Relaxed structures: Pb4S3Se

A uniaxial stress strained Pb4S3Se along [0001]. Positive strain is tensile. Indices refer to the conventional cell of the ordered crystal (R-3m). On the cubic axes of the simpler crystal in which S and Se aren't told apart, [0001] is of the type <111>. The atoms and the rest of the lattice relaxed, so that the only stress is the imposed one.

Pb4S3Se (R-3m), relaxed in PBE:
{"group": "R-3m", "cell": {"a": 4.285, "c": 41.989}, "sites": [["Pb", "6c", 0, 0, 0.1258], ["Pb", "6c", 0, 0, 0.3773], ["S", "3b", 0, 0, 0.5], ["S", "6c", 0, 0, 0.2485], ["Se", "3a", 0, 0, 0]]}

Pb4S3Se (R-3m), -0.8% uniaxial strain along [0001], relaxed in PBE:
{"group": "R-3m", "cell": {"a": 4.296, "c": 41.653}, "sites": [["Pb", "6c", 0, 0, 0.1258], ["Pb", "6c", 0, 0, 0.3774], ["S", "3b", 0, 0, 0.5], ["S", "6c", 0, 0, 0.2485], ["Se", "3a", 0, 0, 0]]}

Pb4S3Se (R-3m), -1.6% uniaxial strain along [0001], relaxed in PBE:
{"group": "R-3m", "cell": {"a": 4.308, "c": 41.317}, "sites": [["Pb", "6c", 0, 0, 0.1258], ["Pb", "6c", 0, 0, 0.3774], ["S", "3b", 0, 0, 0.5], ["S", "6c", 0, 0, 0.2485], ["Se", "3a", 0, 0, 0]]}

Pb4S3Se (R-3m), -2.4% uniaxial strain along [0001], relaxed in PBE:
{"group": "R-3m", "cell": {"a": 4.32, "c": 40.981}, "sites": [["Pb", "6c", 0, 0, 0.1258], ["Pb", "6c", 0, 0, 0.3774], ["S", "3b", 0, 0, 0.5], ["S", "6c", 0, 0, 0.2485], ["Se", "3a", 0, 0, 0]]}

Pb4S3Se (R-3m), -2.4% uniaxial strain along [0001], other dimensions held, relaxed in PBE:
{"group": "R-3m", "cell": {"a": 4.285, "c": 40.981}, "sites": [["Pb", "6c", 0, 0, 0.1258], ["Pb", "6c", 0, 0, 0.3774], ["S", "3b", 0, 0, 0.5], ["S", "6c", 0, 0, 0.2485], ["Se", "3a", 0, 0, 0]]}
